Relaxed structures: Cu2HgSiS3Te

In Cu2HgSiS3Te, one Hg atom in 4 was replaced by Cd or Sb. All runs used one cell of 32 atoms, in which the atoms and the lattice relaxed.

Cu2HgSiS3Te (Cm), relaxed in r2SCAN:
{"group": "Cm", "cell": {"a": 8.029, "b": 7.972, "c": 6.559, "beta": 125.86}, "sites": [["Cu", "4b", 0.0013, 0.2242, 0.0003], ["Hg", "2a", 0.4985, 0, 0.4833], ["S", "2a", 0.3885, 0.5, 0.7271], ["S", "4b", 0.3492, 0.2833, 0.2124], ["Si", "2a", 0.4576, 0.5, 0.4542], ["Te", "2a", 0.3422, 0, 0.7563]]}

Cu2HgSiS3Te (Cm), relaxed in r2SCAN+SOC:
{"group": "Cm", "cell": {"a": 8.011, "b": 7.944, "c": 6.568, "beta": 125.75}, "sites": [["Cu", "4b", 0.0017, 0.2235, 0.0007], ["Hg", "2a", 0.4977, 0, 0.4827], ["S", "2a", 0.3869, 0.5, 0.7257], ["S", "4b", 0.3497, 0.2826, 0.213], ["Si", "2a", 0.4578, 0.5, 0.4546], ["Te", "2a", 0.3426, 0, 0.7561]]}

Cd substituting for Hg in Cu2HgSiS3Te (Cm), 1 in 4, relaxed in r2SCAN:
32
Lattice="-8.0205 0 0.0079 3.8343 7.9587 -5.3224 3.8343 -7.9587 -5.3224" pbc="T T T"
Cd 1.826 0 -8.191
Si 5.596 0 -8.195
S -0.027 -3.984 -6.761
S 3.954 0 -6.792
S -0.027 3.984 -6.761
Te 3.502 -3.984 -6.61
Te -0.463 0 -6.64
Te 3.502 3.984 -6.61
Cu -4.182 -6.184 -5.305
Cu -0.158 -5.771 -5.307
Cu -0.167 -2.189 -5.318
Cu 3.831 -1.78 -5.322
Cu 3.831 1.78 -5.322
Cu -0.167 2.189 -5.318
Cu -0.158 5.771 -5.307
Cu -4.182 6.184 -5.305
S 1.812 -6.237 -4.176
S -2.2 -5.706 -4.176
S -2.204 -2.257 -4.192
S 1.807 -1.727 -4.182
S 1.807 1.727 -4.182
S -2.204 2.257 -4.192
S -2.2 5.706 -4.176
S 1.812 6.237 -4.176
Si -2.26 -3.972 -2.888
Si 1.751 0 -2.898
Si -2.26 3.972 -2.888
Hg -2.041 0 -2.768
Hg 1.966 -3.984 -2.749
Hg 1.966 3.984 -2.749
S 0.146 0 -1.45
Te -4.336 0 -1.293

Cd substituting for Hg in Cu2HgSiS3Te (Cm), 1 in 4, relaxed in PBEsol:
32
Lattice="-7.9342 0 0.0091 3.7938 7.8735 -5.2991 3.7938 -7.8735 -5.2991" pbc="T T T"
Cd 1.803 0 -8.159
Si 5.535 0 -8.154
S -0.051 -3.942 -6.714
S 3.893 0 -6.744
S -0.051 3.942 -6.714
Te 3.475 -3.943 -6.563
Te -0.449 0 -6.591
Te 3.475 3.943 -6.563
Cu -4.128 -6.127 -5.273
Cu -0.152 -5.699 -5.276
Cu -0.161 -2.175 -5.289
Cu -4.137 -1.752 -5.286
Cu -4.137 1.752 -5.286
Cu -0.161 2.175 -5.289
Cu -0.152 5.699 -5.276
Cu -4.128 6.127 -5.273
S 1.799 -6.151 -4.174
S -2.171 -5.66 -4.173
S -2.176 -2.212 -4.189
S 1.792 -1.726 -4.181
S 1.792 1.726 -4.181
S -2.176 2.212 -4.189
S -2.171 5.66 -4.173
S 1.799 6.151 -4.174
Si -2.238 -3.928 -2.865
Si 1.729 0 -2.875
Si -2.238 3.928 -2.865
Hg 1.944 -3.938 -2.768
Hg -2.022 0 -2.782
Hg 1.944 3.938 -2.768
S 0.12 0 -1.427
Te -4.282 0 -1.267

Cd substituting for Hg in Cu2HgSiS3Te (Cm), 1 in 4, relaxed in r2SCAN+SOC:
32
Lattice="-8.0065 0 0.0099 3.8289 7.9374 -5.335 3.8289 -7.9374 -5.335" pbc="T T T"
Cd 1.824 0 -8.214
Si 5.59 0 -8.213
S -0.033 -3.974 -6.783
S 3.947 0 -6.81
S -0.033 3.974 -6.783
Te -0.456 0 -6.654
Te 3.5 -3.973 -6.628
Te 3.5 3.973 -6.628
Cu -4.174 -6.171 -5.315
Cu -0.154 -5.75 -5.317
Cu -0.163 -2.187 -5.329
Cu -4.179 -1.771 -5.322
Cu -4.179 1.771 -5.322
Cu -0.163 2.187 -5.329
Cu -0.154 5.75 -5.317
Cu -4.174 6.171 -5.315
S 1.812 -6.215 -4.182
S -2.195 -5.689 -4.187
S -2.197 -2.242 -4.197
S 1.807 -1.728 -4.188
S 1.807 1.728 -4.188
S -2.197 2.242 -4.197
S -2.195 5.689 -4.187
S 1.812 6.215 -4.182
Si -2.257 -3.959 -2.894
Si 1.747 0 -2.903
Si -2.257 3.959 -2.894
Hg 1.96 -3.973 -2.757
Hg -2.041 0 -2.774
Hg 1.96 3.973 -2.757
S 0.138 0 -1.459
Te -4.326 0 -1.294

Sb substituting for Hg in Cu2HgSiS3Te (Cm), 1 in 4, relaxed in r2SCAN:
32
Lattice="-8.0239 0 -0.0151 3.8206 8.1529 -5.2503 3.8206 -8.1529 -5.2503" pbc="T T T"
S 5.633 -1.743 -9.3
S 5.633 1.743 -9.3
Sb 1.394 0 -8.764
Si 5.506 0 -8.016
S -0.045 -4.109 -6.657
S 3.896 0 -6.654
S -0.045 4.109 -6.657
Te -0.412 0 -6.61
Te 3.484 -4.165 -6.426
Te 3.484 4.165 -6.426
Cu -0.141 -2.222 -5.286
Cu 3.828 -1.828 -5.303
Cu 3.828 1.828 -5.303
Cu -0.141 2.222 -5.286
Cu -0.116 -5.91 -5.222
Cu -0.116 5.91 -5.222
Cu -4.121 -6.449 -5.123
Cu -4.121 6.449 -5.123
S -2.164 -5.552 -4.165
S -2.197 -2.223 -4.157
S -2.197 2.223 -4.157
S -2.164 5.552 -4.165
S 1.817 -1.749 -4.116
S 1.817 1.749 -4.116
Si 1.736 0 -2.862
Si -2.238 -3.909 -2.808
Hg -2.11 0 -2.777
Si -2.238 3.909 -2.808
Hg 1.934 -4.05 -2.713
Hg 1.934 4.05 -2.713
S 0.091 0 -1.466
Te -4.373 0 -1.22

Sb substituting for Hg in Cu2HgSiS3Te (Cm), 1 in 4, relaxed in PBEsol:
32
Lattice="-7.9283 0 -0.0138 3.7759 8.081 -5.2102 3.7759 -8.081 -5.2102" pbc="T T T"
S 5.581 -1.751 -9.242
S 5.581 1.751 -9.242
Sb 1.434 0 -8.713
Si 5.447 0 -7.954
S -0.074 -4.067 -6.588
S 3.798 0 -6.616
S -0.074 4.067 -6.588
Te -0.388 0 -6.548
Te 3.452 -4.125 -6.347
Te 3.452 4.125 -6.347
Cu 3.779 -1.796 -5.259
Cu 3.779 1.796 -5.259
Cu -0.105 -5.848 -5.179
Cu -0.147 -2.206 -5.245
Cu -0.147 2.206 -5.245
Cu -0.105 5.848 -5.179
Cu -4.061 -6.384 -5.082
Cu -4.061 6.384 -5.082
S -2.132 -5.499 -4.155
S -2.132 5.499 -4.155
S -2.176 -2.181 -4.145
S 1.791 -1.753 -4.095
S 1.791 1.753 -4.095
S -2.176 2.181 -4.145
Si -2.214 -3.865 -2.774
Hg -2.068 0 -2.769
Si 1.712 0 -2.822
Si -2.214 3.865 -2.774
Hg 1.902 -4.015 -2.725
Hg 1.902 4.015 -2.725
S 0.077 0 -1.405
Te -4.307 0 -1.181

Sb substituting for Hg in Cu2HgSiS3Te (Cm), 1 in 4, relaxed in r2SCAN+SOC:
32
Lattice="-8.0087 0 -0.0135 3.8144 8.1326 -5.264 3.8144 -8.1326 -5.264" pbc="T T T"
S 5.625 -1.745 -9.319
S 5.625 1.745 -9.319
Sb 1.388 0 -8.788
Si 5.496 0 -8.035
S -0.048 -4.098 -6.681
S 3.885 0 -6.675
S -0.048 4.098 -6.681
Te -0.407 0 -6.626
Te 3.483 -4.154 -6.447
Te 3.483 4.154 -6.447
Cu -0.139 -2.219 -5.297
Cu 3.823 -1.82 -5.315
Cu 3.823 1.82 -5.315
Cu -0.139 2.219 -5.297
Cu -0.112 -5.89 -5.234
Cu -0.112 5.89 -5.234
Cu -4.114 -6.436 -5.136
Cu -4.114 6.436 -5.136
S -2.158 -5.532 -4.18
S -2.191 -2.206 -4.163
S -2.191 2.206 -4.163
S -2.158 5.532 -4.18
S 1.816 -1.751 -4.122
S 1.816 1.751 -4.122
Si 1.734 0 -2.866
Si -2.233 -3.896 -2.818
Hg -2.108 0 -2.782
Si -2.233 3.896 -2.818
Hg 1.931 -4.039 -2.716
Hg 1.931 4.039 -2.716
S 0.086 0 -1.473
Te -4.359 0 -1.222
